Crystal record: CoAg2 (I4/mmm)

CoAg2 was modelled from CoCu2 (I4/mmm; itself made from Cu by substitution) by replacing Cu by Ag.

PBEsol: plane-wave DFT (VASP), gave the structure
MACE-MPA-0: machine-learned potential, relaxed for itself
r2SCAN: meta-GGA DFT (VASP), at the PBEsol geometry

Computing times, on virtual CPUs of a shared Intel Xeon server
Method | k-points | One run
PBEsol (VASP) | 15×15×15 | 3.1 min on 1 CPU
r2SCAN (VASP) | 15×15×15 | 18 min on 1 CPU
MACE-MPA-0 | n/a | under 1 s on 1 CPU
One run is the wall time to compute the 3-atom cell from scratch, at fixed geometry with those k-points, plus any analysis of its bands, orbitals and charges, which differs between methods.

A machine-learned potential finds that this structure, once disturbed, distorts and gains at least 20 meV per atom. The density of states is a broadened average over interpolated bands, and can be 20% or more from the value at the Fermi level itself. Bulk CoAg2 was computed with parallel spins. At its relaxed geometry under PBEsol, the lower of two antiparallel starts ends within 15 meV per magnetic atom, so the true order is left open.

Tetragonal, I4/mmm (No. 139), with a = 2.721 Å, c = 11.880 Å
Co 2a (0, 0, 0)
Ag 4e (0, 0, 0.3417)

Property | Method and value
Formation energy (eV/atom) | PBEsol gives 0.346, MACE-MPA-0 gives 0.339
Spin moment per atom (μB) | PBEsol gives 0.56, r2SCAN gives 0.63
Volume per atom (Å³) | PBEsol gives 14.66, MACE-MPA-0 gives 15.75
Bulk modulus (GPa) | MACE-MPA-0 gives 107
Density of states at E_F (states/eV per atom) | PBEsol gives 1.06, r2SCAN gives 0.65
Highest phonon at Γ (cm⁻¹) | PBEsol gives 212, MACE-MPA-0 gives 176

It has no band gap in PBEsol, and the states at the Fermi level are mainly Co d.

At 0 K, PBEsol finds no imaginary vibration at the zone centre, though MACE-MPA-0 finds it unstable, with imaginary vibration in a supercell of 12 atoms (down to 94i cm⁻¹). In PBEsol it is unstable against its elements.